Relaxed structures: C2HgN2

Hydrostatic pressure was applied to C2HgN2. The atoms and the lattice relaxed at each pressure.

C2HgN2 (I-42d), relaxed in r2SCAN+D3(BJ) (our DFT code):
{"group": "I-42d", "cell": {"a": 9.588, "c": 8.715}, "sites": [["C", "16e", 0.0421, 0.1941, 0.8323], ["Hg", "8d", 0.2027, 0.75, 0.125], ["N", "16e", 0.0773, 0.6941, 0.4349]]}

C2HgN2 (I-42d), relaxed in rVV10 (our DFT code):
{"group": "I-42d", "cell": {"a": 10.044, "c": 8.522}, "sites": [["C", "16e", 0.0472, 0.2164, 0.8464], ["Hg", "8d", 0.2221, 0.75, 0.125], ["N", "16e", 0.0684, 0.7163, 0.4146]]}

C2HgN2 (I-42d), relaxed in optPBE-vdW (VASP):
{"group": "I-42d", "cell": {"a": 9.731, "c": 8.964}, "sites": [["C", "16e", 0.0427, 0.1918, 0.8302], ["Hg", "8d", 0.2001, 0.75, 0.125], ["N", "16e", 0.076, 0.6917, 0.4381]]}

C2HgN2 (I-42d), relaxed in r2SCAN+rVV10 (our DFT code):
{"group": "I-42d", "cell": {"a": 9.52, "c": 8.652}, "sites": [["C", "16e", 0.0409, 0.1902, 0.83], ["Hg", "8d", 0.1989, 0.75, 0.125], ["N", "16e", 0.0795, 0.6906, 0.4375]]}

C2HgN2 (I-42d), relaxed in HSE06+D3(BJ) (our DFT code):
{"group": "I-42d", "cell": {"a": 9.581, "c": 8.851}, "sites": [["C", "16e", 0.0423, 0.1941, 0.8319], ["Hg", "8d", 0.2034, 0.75, 0.125], ["N", "16e", 0.0765, 0.694, 0.4369]]}

C2HgN2 (I-42d), at 0.5 GPa, relaxed in r2SCAN+D3(BJ) (our DFT code):
{"group": "I-42d", "cell": {"a": 9.446, "c": 8.615}, "sites": [["C", "16e", 0.04, 0.186, 0.8273], ["Hg", "8d", 0.1947, 0.75, 0.125], ["N", "16e", 0.0811, 0.6868, 0.4411]]}

C2HgN2 (I-42d), at 0.5 GPa, relaxed in rVV10 (our DFT code):
{"group": "I-42d", "cell": {"a": 9.517, "c": 8.621}, "sites": [["C", "16e", 0.0397, 0.1832, 0.8251], ["Hg", "8d", 0.1917, 0.75, 0.125], ["N", "16e", 0.0815, 0.6844, 0.4433]]}

C2HgN2 (I-42d), at 0.5 GPa, relaxed in optPBE-vdW (VASP):
{"group": "I-42d", "cell": {"a": 9.609, "c": 8.817}, "sites": [["C", "16e", 0.0409, 0.1853, 0.826], ["Hg", "8d", 0.1935, 0.75, 0.125], ["N", "16e", 0.0793, 0.686, 0.4428]]}

C2HgN2 (I-42d), at 0.5 GPa, relaxed in r2SCAN+rVV10 (our DFT code):
{"group": "I-42d", "cell": {"a": 9.403, "c": 8.548}, "sites": [["C", "16e", 0.0392, 0.1836, 0.8258], ["Hg", "8d", 0.1922, 0.75, 0.125], ["N", "16e", 0.0826, 0.6848, 0.4425]]}

C2HgN2 (I-42d), at 0.5 GPa, relaxed in HSE06+D3(BJ) (our DFT code):
{"group": "I-42d", "cell": {"a": 9.438, "c": 8.732}, "sites": [["C", "16e", 0.0401, 0.1865, 0.8273], ["Hg", "8d", 0.1961, 0.75, 0.125], ["N", "16e", 0.0804, 0.6874, 0.4428]]}

C2HgN2 (I-42d), at 0.5 GPa, relaxed in LDA (CP2K):
{"group": "I-42d", "cell": {"a": 9.4, "c": 8.272}, "sites": [["C", "16e", 0.04, 0.1917, 0.829], ["Hg", "8d", 0.2056, 0.75, 0.125], ["N", "16e", 0.0828, 0.692, 0.4366]]}

C2HgN2 (I-42d), at 1 GPa, relaxed in r2SCAN+D3(BJ) (our DFT code):
{"group": "I-42d", "cell": {"a": 9.361, "c": 8.507}, "sites": [["C", "16e", 0.0387, 0.1814, 0.8241], ["Hg", "8d", 0.1899, 0.75, 0.125], ["N", "16e", 0.0834, 0.6828, 0.4447]]}

C2HgN2 (I-42d), at 1 GPa, relaxed in rVV10 (our DFT code):
{"group": "I-42d", "cell": {"a": 9.437, "c": 8.512}, "sites": [["C", "16e", 0.0386, 0.179, 0.8219], ["Hg", "8d", 0.1873, 0.75, 0.125], ["N", "16e", 0.0836, 0.6806, 0.4467]]}

C2HgN2 (I-42d), at 1 GPa, relaxed in optPBE-vdW (VASP):
{"group": "I-42d", "cell": {"a": 9.526, "c": 8.679}, "sites": [["C", "16e", 0.0397, 0.1811, 0.8229], ["Hg", "8d", 0.1891, 0.75, 0.125], ["N", "16e", 0.0815, 0.6823, 0.446]]}

C2HgN2 (I-42d), at 1 GPa, relaxed in r2SCAN+rVV10 (our DFT code):
{"group": "I-42d", "cell": {"a": 9.33, "c": 8.444}, "sites": [["C", "16e", 0.0381, 0.1796, 0.823], ["Hg", "8d", 0.188, 0.75, 0.125], ["N", "16e", 0.0846, 0.6813, 0.4457]]}

C2HgN2 (I-42d), at 1 GPa, relaxed in HSE06+D3(BJ) (our DFT code):
{"group": "I-42d", "cell": {"a": 9.354, "c": 8.607}, "sites": [["C", "16e", 0.0387, 0.1823, 0.8245], ["Hg", "8d", 0.1918, 0.75, 0.125], ["N", "16e", 0.0827, 0.6838, 0.446]]}

C2HgN2 (I-42d), at 1 GPa, relaxed in LDA (CP2K):
{"group": "I-42d", "cell": {"a": 9.268, "c": 8.22}, "sites": [["C", "16e", 0.0381, 0.1834, 0.8239], ["Hg", "8d", 0.1977, 0.75, 0.125], ["N", "16e", 0.0862, 0.6845, 0.443]]}

C2HgN2 (I-42d), at 1.5 GPa, relaxed in r2SCAN+D3(BJ) (our DFT code):
{"group": "I-42d", "cell": {"a": 9.301, "c": 8.402}, "sites": [["C", "16e", 0.0379, 0.1782, 0.8216], ["Hg", "8d", 0.1865, 0.75, 0.125], ["N", "16e", 0.085, 0.6799, 0.4472]]}

C2HgN2 (I-42d), at 1.5 GPa, relaxed in rVV10 (our DFT code):
{"group": "I-42d", "cell": {"a": 9.38, "c": 8.408}, "sites": [["C", "16e", 0.0378, 0.1759, 0.8193], ["Hg", "8d", 0.1841, 0.75, 0.125], ["N", "16e", 0.0851, 0.6777, 0.4493]]}

C2HgN2 (I-42d), at 1.5 GPa, relaxed in optPBE-vdW (VASP):
{"group": "I-42d", "cell": {"a": 9.464, "c": 8.556}, "sites": [["C", "16e", 0.0388, 0.178, 0.8205], ["Hg", "8d", 0.1859, 0.75, 0.125], ["N", "16e", 0.0832, 0.6794, 0.4484]]}

C2HgN2 (I-42d), at 1.5 GPa, relaxed in r2SCAN+rVV10 (our DFT code):
{"group": "I-42d", "cell": {"a": 9.276, "c": 8.345}, "sites": [["C", "16e", 0.0373, 0.1767, 0.8206], ["Hg", "8d", 0.1849, 0.75, 0.125], ["N", "16e", 0.0861, 0.6787, 0.448]]}

C2HgN2 (I-42d), at 1.5 GPa, relaxed in HSE06+D3(BJ) (our DFT code):
{"group": "I-42d", "cell": {"a": 9.294, "c": 8.49}, "sites": [["C", "16e", 0.0378, 0.1791, 0.8221], ["Hg", "8d", 0.1885, 0.75, 0.125], ["N", "16e", 0.0844, 0.681, 0.4483]]}

C2HgN2 (I-42d), at 1.5 GPa, relaxed in LDA (CP2K):
{"group": "I-42d", "cell": {"a": 9.199, "c": 8.14}, "sites": [["C", "16e", 0.0372, 0.179, 0.8209], ["Hg", "8d", 0.1935, 0.75, 0.125], ["N", "16e", 0.0881, 0.6803, 0.4461]]}

C2HgN2 (I-42d), at 2 GPa, relaxed in r2SCAN+D3(BJ) (our DFT code):
{"group": "I-42d", "cell": {"a": 9.256, "c": 8.301}, "sites": [["C", "16e", 0.0373, 0.1758, 0.8195], ["Hg", "8d", 0.1841, 0.75, 0.125], ["N", "16e", 0.0863, 0.6773, 0.4492]]}

C2HgN2 (I-42d), at 2 GPa, relaxed in rVV10 (our DFT code):
{"group": "I-42d", "cell": {"a": 9.338, "c": 8.297}, "sites": [["C", "16e", 0.0374, 0.1735, 0.817], ["Hg", "8d", 0.1818, 0.75, 0.125], ["N", "16e", 0.0861, 0.6748, 0.4514]]}

C2HgN2 (I-42d), at 2 GPa, relaxed in optPBE-vdW (VASP):
{"group": "I-42d", "cell": {"a": 9.417, "c": 8.438}, "sites": [["C", "16e", 0.0382, 0.1755, 0.8182], ["Hg", "8d", 0.1835, 0.75, 0.125], ["N", "16e", 0.0845, 0.6766, 0.4505]]}

C2HgN2 (I-42d), at 2 GPa, relaxed in r2SCAN+rVV10 (our DFT code):
{"group": "I-42d", "cell": {"a": 9.234, "c": 8.246}, "sites": [["C", "16e", 0.0368, 0.1745, 0.8186], ["Hg", "8d", 0.1825, 0.75, 0.125], ["N", "16e", 0.0872, 0.6763, 0.4499]]}

C2HgN2 (I-42d), at 2 GPa, relaxed in HSE06+D3(BJ) (our DFT code):
{"group": "I-42d", "cell": {"a": 9.246, "c": 8.383}, "sites": [["C", "16e", 0.0371, 0.1765, 0.8201], ["Hg", "8d", 0.1857, 0.75, 0.125], ["N", "16e", 0.0858, 0.6788, 0.4502]]}

C2HgN2 (I-42d), at 2 GPa, relaxed in LDA (CP2K):
{"group": "I-42d", "cell": {"a": 9.145, "c": 8.067}, "sites": [["C", "16e", 0.0364, 0.1758, 0.8186], ["Hg", "8d", 0.19, 0.75, 0.125], ["N", "16e", 0.0896, 0.6779, 0.4484]]}
